Computed properties of TiTa2N3 (I4/mmm)

TiTa2N3 was derived from HfNb2N3 (I4/mmm; itself made from NbN by substitution) by replacing Hf by Ti, then replacing Nb by Ta.

Method
The geometry is from PBEsol (VASP, 520 eV cutoff) under symmetry constraints. Values from the machine-learned potential PET-MAD-S 1.6 follow a separate relaxation.

Computing times, on virtual CPUs of a shared Intel Xeon server
Method | k-points | One run
PBEsol (VASP) | 11×11×11 | 89 s on 1 CPU
rSCAN (VASP) | 11×11×11 | 2.3 min on 2 CPUs
PET-MAD-S 1.6 | n/a | under 1 s on 1 CPU
One run is the wall time to compute the 6-atom cell from scratch, at fixed geometry with those k-points, plus any analysis of its bands, orbitals and charges, which differs between methods.

The density of states is a broadened average over interpolated bands, and can be 20% or more from the value at the Fermi level itself.

Structure
The crystal is tetragonal (I4/mmm). Its primitive cell in extended XYZ format, in Å:
6
Lattice="0 -2.1667 -2.1667 0 -2.1667 2.1667 -6.4881 0 -2.1667" pbc="T T T"
N -4.341 -2.167 -2.167
N 0 0 0
N -2.147 -2.167 0
Ta -2.107 -2.167 -2.167
Ta -4.381 -2.167 0
Ti 0 -2.167 0

Properties
Formation energy (eV/atom): PBEsol gives −1.389, PET-MAD-S 1.6 gives −1.363
Volume per atom (Å³): PBEsol gives 10.15, PET-MAD-S 1.6 gives 10.40
Bulk modulus (GPa): PBEsol gives 334, PET-MAD-S 1.6 gives 266
Density of states at E_F (states/eV per atom): PBEsol gives 0.43
Shear modulus (GPa): PBEsol gives 161, PET-MAD-S 1.6 gives 113
Debye temperature from elasticity (K): PBEsol gives 555, PET-MAD-S 1.6 gives 468
Highest phonon at Γ (cm⁻¹): PBEsol gives 647, PET-MAD-S 1.6 gives 654

It has no band gap in PBEsol, and the states at the Fermi level are mainly Ta d and Ti d.

Stability
At 0 K, PBEsol finds no imaginary vibration at the zone centre, though PET-MAD-S 1.6 finds it unstable, with imaginary vibration in a supercell of 24 atoms (down to 166i cm⁻¹).